Cubic KYbBr3 from first principles

KYbBr3 was modelled from CsYbBr3 (Pm-3m) by replacing Cs by K.

Method
Structure relaxed by HSE06 in the program VASP. Relaxed separately: r2SCAN (VASP) and r2SCAN+SOC (VASP).

Computing times, on virtual CPUs of a shared Intel Xeon server
Method | k-points | One run
HSE06 (VASP) | 3×3×3 | 3.2 min on 1 CPU
r2SCAN (VASP) | 5×5×5 | 44 s on 1 CPU
r2SCAN+SOC (VASP) | 5×5×5 | 3 min on 2 CPUs
DD-PBE0 (VASP) | 3×3×3 | 1.8 min on 1 CPU
HSE06+BSE (VASP) | 4×4×4 | 5.2 min on 16 CPUs
One run is the wall time to compute the 5-atom cell from scratch, at fixed geometry with those k-points, plus any analysis of its bands, orbitals and charges, which differs between methods. One run of DD-PBE0 (VASP) leaves out the run for its permittivity. Semilocal runs correct the energies, forces and stresses of HSE06 (VASP) for a coarse k-mesh, and a single run's time leaves them out. The time of a method with +BSE in its name includes its semilocal bands and screening, but not the run whose gap it borrows.

A machine-learned potential finds that this structure, once disturbed, distorts and gains at least 12 meV per atom. The formation energy's elemental references include the Br2 molecule. HSE06: The 4f electrons are frozen in the core as in Yb2+, so there are no 4f levels or moments. r2SCAN: The 4f electrons are frozen in the core as in Yb2+, so there are no 4f levels or moments. r2SCAN+SOC: The 4f electrons are frozen in the core as in Yb2+, so there are no 4f levels or moments. HSE06 (VASP): With the Yb_2 pseudopotential, volumes can be far from those in all-electron runs with the same functional: YbO's is 5% smaller and YbF2's over 10% smaller, while YbS's is 4% larger. r2SCAN (VASP): With the Yb_2 pseudopotential, volumes can be far from those in all-electron runs with the same functional: YbO's is 5% smaller and YbF2's over 10% smaller, while YbS's is 4% larger. r2SCAN+SOC (VASP): With the Yb_2 pseudopotential, volumes can be far from those in all-electron runs with the same functional: YbO's is 5% smaller and YbF2's over 10% smaller, while YbS's is 4% larger. The HSE06 k-mesh is coarse, which can put its gap about 0.05 eV off.

Structure
The crystal is cubic (Pm-3m). Its primitive cell in extended XYZ format, in Å:
5
Lattice="5.6413 0 0 0 5.6413 0 0 0 5.6413" pbc="T T T"
Br 0 2.821 2.821
Br 2.821 0 2.821
Br 2.821 2.821 0
K 0 0 0
Yb 2.821 2.821 2.821

Properties
Property | HSE06 | r2SCAN | r2SCAN+SOC
Band gap (eV) | 5.07 | 4.65 | 4.55
Formation energy (eV/atom) | n/a | −2.331 | −2.325
Volume per atom (Å³) | 35.91 | 35.04 | 35.06
Bulk modulus (GPa) | 23 | 25 | n/a

In HSE06 the gap is indirect; the conduction edge is mainly Br s, K s and Yb s. Local-orbital PBEsol in the program PySCF disagrees on the band gap, giving 0.00 eV. The hybrid DD-PBE0 in the program VASP disagrees on the band gap, giving 6.45 eV. Excitons were added by the Bethe-Salpeter equation (HSE06+BSE, in VASP), on PBEsol bands moved rigidly to the gap of HSE06. The equation's k-mesh and limited bands can put its refractive index 5% off, or 10% near the absorption edge. HSE06's gap is often 1 to 3 eV too narrow in a wide-gap crystal, and about 1 eV in a thin film, which puts the excitons too low by as much, and an index up to 15% too high. In HSE06+BSE, the mean refractive index at 589 nm is 1.92.

Stability
At 0 K, PBEsol in the program VASP finds it unstable, with imaginary vibration at the zone centre (down to 42i cm⁻¹).